Trigonal AlNO4 from first principles

This crystal was modelled from AlPO4 (P3121) by replacing P by N.

VASP relaxed the cell in PBE, with PBE PAW potentials (N, O, Al), a 520 eV cutoff, Gaussian smearing of 0.02 eV. That geometry also served for the hybrid HSE06@PBE (GPAW). A copy was also relaxed with the machine-learned potential MACE-MPA-0+D3(BJ).

Computing times, on virtual CPUs of a shared server
Method | k-points | One run
PBE (VASP) | 6×6×2 | not given
r2SCAN (VASP) | 6×6×2 | not given
HSE06@PBE (GPAW) | 3×3×1 | 90 s on 4 CPUs
MACE-MPA-0+D3(BJ) | n/a | under 1 s on 1 CPU
One run is the wall time to compute the 18-atom cell from scratch, at fixed geometry with those k-points, plus any analysis of its bands, orbitals and charges, which differs between methods.

Property | Method and value
Band gap (eV) | PBE gives 5.29, HSE06@PBE gives 7.47
Formation energy (eV/atom) | PBE gives −0.968, MACE-MPA-0+D3(BJ) gives −1.164
Volume per atom (Å³) | PBE gives 10.24, MACE-MPA-0+D3(BJ) gives 10.03
Bulk modulus (GPa) | MACE-MPA-0+D3(BJ) gives 87
Harmonic-mean electron mass (m_e) | PBE gives 0.584

In PBE the gap is indirect; the valence edge is mainly O p; the conduction edge is mainly O s and Al s.

At 0 K, MACE-MPA-0+D3(BJ) finds no imaginary vibration in a supercell of 72 atoms.

The crystal is trigonal (P3121). Its primitive cell in POSCAR format:
AlNO4
1.0
3.8881 2.2448 0
-3.8881 2.2448 0
0 0 10.5639
O Al N
12 3 3
Direct
0.2791 0.4242 0.1414
0.5758 0.8548 0.4747
0.1452 0.7209 0.808
0.8548 0.5758 0.5253
0.7209 0.1452 0.192
0.4242 0.2791 0.8586
0.388 0.3274 0.3954
0.6726 0.0605 0.7287
0.9395 0.612 0.0621
0.0605 0.6726 0.2713
0.612 0.9395 0.9379
0.3274 0.388 0.6046
0.4658 0 0.3333
0 0.4658 0.6667
0.5342 0.5342 0
0.4673 0 0.8333
0 0.4673 0.1667
0.5327 0.5327 0.5